Crystal record: HfW2VO8 (P2/m)

HfW2VO8 was modelled from HfW2TiO8 (P2/m; itself made from TiO2 by substitution) by replacing Ti by V.

The DFT code relaxed the cell in PBEsol, with the DFT code's soft PAW datasets, plane waves to 420 eV, Gaussian smearing of 0.1 eV. A copy was also relaxed with the machine-learned potential MACE-MPA-0.

Computing times, on virtual CPUs of a shared Intel Xeon (Granite Rapids) server
Method | k-points | One run
PBEsol | 7×11×3 | 3.4 min on 4 CPUs
MACE-MPA-0 | n/a | under 1 s on 1 CPU
One run is the wall time to compute the 12-atom cell from scratch, at fixed geometry with those k-points, plus any analysis of its bands, orbitals and charges, which differs between methods.

The density of states is a broadened average over interpolated bands, and can be 20% or more from the value at the Fermi level itself. PBEsol often misses the gap of magnetic compounds like this one. The spins were started parallel, and another order may lie lower.

Property | PBEsol | MACE-MPA-0
Formation energy (eV/atom) | −2.361 | n/a
Spin moment per atom (μB) | 0.41 | n/a
Volume per atom (Å³) | 11.33 | 12.14
Bulk modulus (GPa) | n/a | 172
Density of states within 0.4 eV of E_F (states/eV per atom) | 0.42 | n/a

It has no band gap in PBEsol, and the states at the Fermi level are mainly W d and V d.

At 0 K, MACE-MPA-0 finds it unstable, with imaginary vibration at the zone centre (down to 184i cm⁻¹).

The crystal is monoclinic (P2/m). Its primitive cell in extended XYZ format, in Å:
12
Lattice="4.669 0 0.0166 0 3.1426 0 0.034 0 9.2625" pbc="T T T"
O 1.532 1.571 6.084
O 3.76 0 5.621
O 0.96 0 8.362
O 3.286 1.571 7.876
O 1.417 1.571 1.404
O 3.743 0 0.917
O 0.943 0 3.658
O 3.171 1.571 3.195
V 0 1.571 0
Hf 0.017 1.571 4.631
W 2.333 0 7.097
W 2.37 0 2.183